Relaxed structures: MnPtNiGa

In MnPtNiGa at 4 GPa, every Ga atom was replaced by Al, In or Sn. Each began in the structure of MnPtNiGa, and the atoms and the lattice relaxed at 4 GPa within its symmetry.

MnPtNiAl (F-43m), at 4 GPa, spin-polarized, relaxed in PBEsol (VASP):
{"group": "F-43m", "cell": {"a": 5.901}, "sites": [["Al", "4a", 0, 0, 0], ["Mn", "4b", 0, 0, 0.5], ["Ni", "4d", 0.25, 0.25, 0.75], ["Pt", "4c", 0.25, 0.25, 0.25]]}

MnPtNiIn (F-43m), at 4 GPa, spin-polarized, relaxed in PBEsol (VASP):
{"group": "F-43m", "cell": {"a": 6.129}, "sites": [["In", "4a", 0, 0, 0], ["Mn", "4b", 0, 0, 0.5], ["Ni", "4d", 0.25, 0.25, 0.75], ["Pt", "4c", 0.25, 0.25, 0.25]]}

MnPtNiSn (F-43m), at 4 GPa, spin-polarized, relaxed in PBEsol (VASP):
{"group": "F-43m", "cell": {"a": 6.144}, "sites": [["Mn", "4b", 0, 0, 0.5], ["Ni", "4d", 0.25, 0.25, 0.75], ["Pt", "4c", 0.25, 0.25, 0.25], ["Sn", "4a", 0, 0, 0]]}
